Relaxed structures: NiPtSi

In NiPtSi, one Si atom in 9 (next to 6 Ni and 3 Pt) was replaced by As or In. All runs used one cell of 27 atoms, in which the atoms and the lattice relaxed.

NiPtSi (P31m), relaxed in PBEsol (VASP):
{"group": "P31m", "cell": {"a": 6.439, "c": 3.232}, "sites": [["Ni", "3c", 0, 0.6184, 0.5001], ["Pt", "3c", 0, 0.2798, 0.9999], ["Si", "1a", 0, 0, 0.5], ["Si", "2b", "1/3", "2/3", 0.0001]]}

As substituting for Si (next to 6 Ni and 3 Pt) in NiPtSi (P31m), 1 in 9, relaxed in PBEsol (VASP):
{"group": "R3", "cell": {"a": 11.214, "c": 9.67}, "sites": [["As", "3a", 0, 0, 0.999], ["Ni", "9b", 0.0783, 0.874, 0.4991], ["Ni", "9b", 0.0795, 0.8723, 0.8346], ["Ni", "9b", 0.0807, 0.8654, 0.1661], ["Pt", "9b", 0.1829, 0.4201, 0.6678], ["Pt", "9b", 0.1871, 0.4292, 0.9957], ["Pt", "9b", 0.1884, 0.428, 0.336], ["Si", "3a", 0, 0, 0.3433], ["Si", "3a", 0, 0, 0.6609], ["Si", "9b", 0.0017, 0.667, 0.9999], ["Si", "9b", 0.004, 0.3364, 0.1665]]}

In substituting for Si (next to 6 Ni and 3 Pt) in NiPtSi (P31m), 1 in 9, relaxed in PBEsol (VASP):
{"group": "R3", "cell": {"a": 11.294, "c": 9.686}, "sites": [["In", "3a", 0, 0, 0.0165], ["Ni", "9b", 0.0683, 0.8956, 0.5042], ["Ni", "9b", 0.0777, 0.8646, 0.8389], ["Ni", "9b", 0.0805, 0.8438, 0.1589], ["Pt", "9b", 0.1693, 0.4035, 0.6595], ["Pt", "9b", 0.1881, 0.424, 0.352], ["Pt", "9b", 0.1881, 0.4336, 0.9806], ["Si", "3a", 0, 0, 0.3343], ["Si", "3a", 0, 0, 0.6941], ["Si", "9b", 0.0002, 0.6675, 0.9938], ["Si", "9b", 0.0232, 0.3436, 0.1637]]}
